Crystal record: MoW3O12 (Pm)

MoW3O12 was derived from WO3 (Pbcm) by replacing 25% of the W by Mo in an ordered pattern.

Structure relaxed by HSE06 in our DFT code. Also run on that structure: MVS (VASP). Relaxed separately: r2SCAN (our DFT code) and the machine-learned potential PET-OMAD-S.

Computing times, on virtual CPUs of a shared AMD EPYC server
Method | k-points | One run
HSE06 (our DFT code) | 4×2×2 | 98 s on 1 CPU
r2SCAN (our DFT code) | 7×4×4 | 2 min on 1 CPU
r2SCAN (our DFT code, second run) | 7×4×4 | 62 s on 1 CPU
MVS (VASP) | 7×4×4 | not given
HISS (our DFT code) | 4×2×2 | 2.1 min on 1 CPU
PET-OMAD-S | n/a | under 1 s on 1 CPU
One run is the wall time to compute the 16-atom cell from scratch, at fixed geometry with those k-points, plus any analysis of its bands, orbitals and charges, which differs between methods. Semilocal runs correct the energies, forces and stresses of HSE06 (our DFT code) and HISS (our DFT code) for a coarse k-mesh, and a single run's time leaves them out.

Spin-orbit coupling is left out of the properties listed below, though the crystal holds W. MVS is the meta-GGA “made very simple”, a forerunner of SCAN. The HSE06 k-mesh is coarse, which can put its gap about 0.05 eV off.

Monoclinic, Pm (No. 6), with a = 3.923 Å, b = 7.390 Å, c = 7.680 Å, β = 90.0°
O 2c (0.000, 0.251, 0.500), 2c (0.999, 0.250, 0.999), 1b (0.988, 1/2, 0.260), 1a (0.009, 0, 0.739), 1a (0.992, 0, 0.240), 1b (0.009, 1/2, 0.758), 1b (0.491, 1/2, 0.015), 1a (0.507, 0, 0.984), 1a (0.494, 0, 0.484), 1b (0.503, 1/2, 0.517)
Mo 1b (0.071, 1/2, 0.535)
W 1a (0.938, 0, 0.468), 1a (0.063, 0, 0.968), 1b (0.935, 1/2, 0.034)

Mo has 6 O at 1.70 to 2.23 Å; W has 6 O at 1.74 to 2.19 Å.

Band gap (eV): HSE06 gives 2.60, r2SCAN gives 1.61, MVS gives 1.90
Formation energy (eV/atom): HSE06 gives −2.060, r2SCAN gives −2.247
Volume per atom (Å³): HSE06 gives 13.92, r2SCAN gives 14.00, PET-OMAD-S gives 13.95
Harmonic-mean electron mass (m_e): MVS gives 0.437

In HSE06 the gap is nearly direct.

At 0 K, HSE06 finds it unstable, with imaginary vibration at the zone centre (down to 66i cm⁻¹).